Relaxed structures: MgNiSb

In MgNiSb, every Ni atom was replaced by Pd, Ag or Pt. Each began in the structure of MgNiSb, and the atoms and the lattice relaxed within its symmetry.

MgNiSb (F-43m), relaxed in revTPSS (VASP):
{"group": "F-43m", "cell": {"a": 6.011}, "sites": [["Mg", "4b", 0, 0, 0.5], ["Ni", "4c", 0.25, 0.25, 0.25], ["Sb", "4a", 0, 0, 0]]}

MgPdSb (F-43m), relaxed in revTPSS (VASP):
{"group": "F-43m", "cell": {"a": 6.276}, "sites": [["Mg", "4b", 0, 0, 0.5], ["Pd", "4c", 0.25, 0.25, 0.25], ["Sb", "4a", 0, 0, 0]]}

MgAgSb (F-43m), relaxed in revTPSS (VASP):
{"group": "F-43m", "cell": {"a": 6.488}, "sites": [["Ag", "4c", 0.25, 0.25, 0.25], ["Mg", "4b", 0, 0, 0.5], ["Sb", "4a", 0, 0, 0]]}

MgPtSb (F-43m), relaxed in revTPSS (VASP):
{"group": "F-43m", "cell": {"a": 6.279}, "sites": [["Mg", "4b", 0, 0, 0.5], ["Pt", "4c", 0.25, 0.25, 0.25], ["Sb", "4a", 0, 0, 0]]}

MgPdSb (F-43m), held on the lattice of MgNiSb, relaxed in PBEsol (VASP):
{"group": "F-43m", "cell": {"a": 6.013}, "sites": [["Mg", "4b", 0, 0, 0.5], ["Pd", "4c", 0.25, 0.25, 0.25], ["Sb", "4a", 0, 0, 0]]}

MgPdSb (F-43m), held on the lattice of MgNiSb, relaxed in LDA (Quantum ESPRESSO):
{"group": "F-43m", "cell": {"a": 5.947}, "sites": [["Mg", "4b", 0, 0, 0.5], ["Pd", "4c", 0.25, 0.25, 0.25], ["Sb", "4a", 0, 0, 0]]}

MgPdSb (F-43m), held on the lattice of MgNiSb, relaxed in revTPSS (VASP):
{"group": "F-43m", "cell": {"a": 6.011}, "sites": [["Mg", "4b", 0, 0, 0.5], ["Pd", "4c", 0.25, 0.25, 0.25], ["Sb", "4a", 0, 0, 0]]}
